Rh6Zn5B (Immm)

The starting structure is a calculated one from the Alexandria database (agm006135710).

Method
We optimised the atoms and lattice with plane-wave r2SCAN in our DFT code, keeping the symmetry. We then ran the hybrid HSE06 (our DFT code) on the result. For comparison we relaxed it with PBEsol (our DFT code) and the machine-learned potential PET-OMat-S.

Computing times, on virtual CPUs of a shared Intel Xeon server
Method | k-points | One run
r2SCAN (our DFT code) | 8×8×8 | 2.1 min on 2 CPUs
r2SCAN (VASP) | 8×8×8 | not given
PBEsol (our DFT code) | 8×8×8 | 2.5 min on 1 CPU
r2SCAN+SOC (our DFT code) | 8×8×8 | 2.4 min on 4 CPUs
HSE06 (our DFT code) | 8×8×8 | 67 s on 16 CPUs
HISS (our DFT code) | 8×8×8 | 82 s on 16 CPUs
PET-OMat-S | n/a | under 1 s on 1 CPU
One run is the wall time to compute the 12-atom cell from scratch, at fixed geometry with those k-points, plus any analysis of its bands, orbitals and charges, which differs between methods.

HSE06 tends to make a metal's bands too wide and its moments too large, so a GGA is often nearer to measurement. The density of states is a broadened average over interpolated bands, and can be 20% or more from the value at the Fermi level itself.

Properties
Property | r2SCAN | HSE06 | PBEsol | PET-OMat-S
Formation energy (eV/atom) | −0.364 | n/a | −0.321 | −0.311
Volume per atom (Å³) | 12.72 | n/a | 12.57 | 13.18
Bulk modulus (GPa) | n/a | n/a | 211 | 176
Density of states within 0.4 eV of E_F (states/eV per atom) | 0.61 | 0.34 | 0.71 | n/a
Shear modulus (GPa) | n/a | n/a | 72 | 57
Debye temperature from elasticity (K) | n/a | n/a | 376 | 339
Highest phonon at Γ (cm⁻¹) | n/a | n/a | 318 | 288

It has no band gap in r2SCAN, and the states at the Fermi level are mainly Rh d. It has none in HSE06 or HISS either.

Stability
At 0 K, PBEsol finds no imaginary vibration at the zone centre, though PET-OMat-S finds it unstable, with imaginary vibration at the zone centre (down to 104i cm⁻¹).

Structure
The crystal is orthorhombic (Immm). Its primitive cell in POSCAR format:
Rh6Zn5B
1.0
-4.1541 0 0
0 5.9692 0
2.0771 -2.9846 -6.1553
B Zn Rh
1 5 6
Direct
0.5 0.5 0
0.5 0 0
0.8361 0.8361 0.6722
0.1639 0.1639 0.3278
0.1829 0.6829 0.3658
0.8171 0.3171 0.6342
0 0.2781 0
0 0.7219 0
0.6538 0.8856 0.3076
0.3462 0.1144 0.6924
0.6538 0.4221 0.3076
0.3462 0.5779 0.6924